Monoclinic W5Te8 from first principles

This crystal was modelled from Cr5Te8 (C2/m) by replacing Cr by W.

How was it computed?
VASP relaxed the cell in r2SCAN, with PBE PAW potentials (Te, W_sv), a 450 eV cutoff, Gaussian smearing of 0.1 eV. That geometry also served for LAK (VASP). A copy was also relaxed with PBEsol (Quantum ESPRESSO) and the machine-learned potential MACE-MPA-0.

Computing times, on virtual CPUs of a shared Intel Xeon server
Method | k-points | One run
r2SCAN (VASP) | 5×5×4 | not given
r2SCAN (GPAW) | 5×5×4 | 25 min on 8 CPUs
PBEsol (Quantum ESPRESSO) | 5×5×4 | not given
LAK (VASP) | 5×5×4 | not given
HSEsol (VASP) | 3×3×3 | not given
MACE-MPA-0 | n/a | under 1 s on 1 CPU
One run is the wall time to compute the 13-atom cell from scratch, at fixed geometry with those k-points, plus any analysis of its bands, orbitals and charges, which differs between methods.

The density of states is a broadened average over interpolated bands, and can be 20% or more from the value at the Fermi level itself.

Where are the atoms?
The crystal is monoclinic, C2/m (No. 12), with a = 12.527 Å, b = 7.777 Å, c = 8.912 Å, β = 133.8°. Its sites are W 4h (0, 0.305, 1/2), 4i (0.3083, 0, 0.509), 2a (0, 0, 0); Te 4i (0.4007, 0, 0.176), 8j (0.2006, 0.264, 0.247), 4i (0.0005, 0, 0.308).

What is known of its stability?
At 0 K, MACE-MPA-0 finds it unstable, with imaginary vibration at the zone centre (down to 30i cm⁻¹). In r2SCAN it is unstable against its elements.

What does the calculation predict?
Property | Method and value
Formation energy (eV/atom) | r2SCAN gives 0.114, PBEsol gives 0.137, MACE-MPA-0 gives 0.109
Volume per atom (Å³) | r2SCAN gives 24.12, PBEsol gives 23.25, MACE-MPA-0 gives 23.98
Density of states within 0.4 eV of E_F (states/eV per atom) | r2SCAN gives 0.52, PBEsol gives 0.56, LAK gives 0.46

It has no band gap in r2SCAN, and the states at the Fermi level are mainly W d.